Computed properties of CoGe2F6 (P-1)

CoGe2F6 was modelled from CrGe2F6 (P-1) by replacing Cr by Co.

Method
Structure relaxed by rev-vdW-DF2 in the program VASP. Also run on that structure: evGW0@r2SCAN (VASP), r2SCAN+rVV10 (VASP) and the hybrid HSE06 (VASP).

Computing times, on virtual CPUs of a shared Intel Xeon server
Method | k-points | One run
rev-vdW-DF2 (VASP) | 4×5×5 | not given
r2SCAN+rVV10 (VASP) | 4×5×5 | not given
HSE06 (VASP) | 2×3×3 | not given
evGW0@r2SCAN (VASP) | 2×2×2 | not given
PBEsol+DMFT (w2dynamics) | 8×8×6 | 11 min on 8 CPUs
One run is the wall time to compute the 9-atom cell from scratch, at fixed geometry with those k-points, plus any analysis of its bands, orbitals and charges, which differs between methods. DMFT's k-points and times are for primitive cells, which can have fewer atoms, and one run covers its bands and all the iterations of its loop.

The relaxed crystal lies within 0.1 Å of the higher symmetry C2/m. In a test of crystals so near a higher symmetry, about one in twenty had stopped over 1 meV per atom short of its minimum. The evGW0@r2SCAN gap is rough, as its basis and k-mesh aren't fully converged. The spins were started parallel, and another order may lie lower.

Structure
The crystal is triclinic (P-1). Its primitive cell in POSCAR format:
CoGe2F6
1.0
6.071 0.0626 0.0847
0.2754 4.9839 -0.3221
0.1918 2.1517 4.4791
F Co Ge
6 1 2
Direct
0.24 0.7169 0.2358
0.76 0.2831 0.7642
0.0399 0.2429 0.2432
0.9601 0.7571 0.7568
0.2413 0.2296 0.7216
0.7587 0.7704 0.2784
0 0 0
0.3245 0.3191 0.3218
0.6755 0.6809 0.6782

Co has 6 F at 2.04 Å; Ge has 3 F at 1.89 to 1.91 Å.

Properties
Band gap (eV): rev-vdW-DF2 gives 0.59, evGW0@r2SCAN gives 6.26, r2SCAN+rVV10 gives 1.96, HSE06 gives 4.92
Formation energy (eV/atom): rev-vdW-DF2 gives −2.023
Spin moment per atom (μB): rev-vdW-DF2 gives 0.33, r2SCAN+rVV10 gives 0.33, HSE06 gives 0.33
Volume per atom (Å³): rev-vdW-DF2 gives 15.51

In rev-vdW-DF2 the valence edge is mainly Co d; the conduction edge is mainly Co d. G0W0@HSE06 in the program VASP has no result, as it failed a test of convergence. The Bethe-Salpeter method evGW0+BSE in the program VASP has no result, as its attraction between an electron and a hole came out nearly as large as the gap, or larger. Dynamical mean-field theory (PBEsol+DMFT in w2dynamics; U = 8.1 eV and J = 0.88 eV on Co d; a static U of 12 eV on F p) describes the paramagnet at 600 K. Such results depend on U and J, and a gap is typically 0.6 eV off. The paramagnet is an insulator, whose states are 93% Co d just below the gap and 0% just above. It has a gap of about 4.3 eV and unscreened d moments of up to 2.9 μB.